ZnPbSn2O6 (Cm)

ZnPbSn2O6 was derived from ZnSnO3 (C2/m; itself made from Ga2O3 by substitution) by replacing 50% of the Zn by Cd in an ordered pattern, then replacing Cd by Pb.

PBE: plane-wave DFT (VASP), gave the structure
PBE0@PBE: hybrid DFT (GPAW), at the PBE geometry
MACE-MPA-0+D3(BJ): machine-learned potential, relaxed for itself

Computing times, on virtual CPUs of a shared server
Method | k-points | One run
PBE (VASP) | 7×3×7 | not given
mBJ (VASP) | 7×3×7 | not given
PBE0@PBE (GPAW) | 4×2×4 | 9.4 min on 4 CPUs
MACE-MPA-0+D3(BJ) | n/a | under 1 s on 1 CPU
One run is the wall time to compute the 10-atom cell from scratch, at fixed geometry with those k-points, plus any analysis of its bands, orbitals and charges, which differs between methods.

An atom moved by 1.0 Å as the cell relaxed, so its bonds may not be those that it was built with. The cell's proportions changed by 26% as it relaxed. Spin-orbit coupling is left out of the properties listed below, though the crystal holds Pb.

{"space_group": "Cm (No. 8)", "abc_angstrom": [14.118, 3.288, 8.272], "angles": [90, 118.3, 90], "sites": [["O", "2a", 0.5699, 0, 0.7147], ["O", "2a", 0.4398, 0, 0.2404], ["O", "2a", 0.8462, 0, 0.4377], ["O", "2a", 0.166, 0, 0.5455], ["O", "2a", 0.2214, 0, 0.088], ["O", "2a", 0.7905, 0, 0.8956], ["Pb", "2a", 0.3742, 0, 0.6397], ["Zn", "2a", 0.5801, 0, 0.448], ["Sn", "2a", 0.834, 0, 0.1818], ["Sn", "2a", 0.1777, 0, 0.8086]]}

Property | Method and value
Band gap (eV) | PBE gives 1.98, PBE0@PBE gives 3.76
Formation energy (eV/atom) | PBE gives −1.439, MACE-MPA-0+D3(BJ) gives −1.633
Volume per atom (Å³) | PBE gives 16.91, MACE-MPA-0+D3(BJ) gives 15.94
Bulk modulus (GPa) | MACE-MPA-0+D3(BJ) gives 54

In PBE the gap is indirect; the valence edge is mainly O p.

At 0 K, MACE-MPA-0+D3(BJ) finds no imaginary vibration in a supercell of 40 atoms.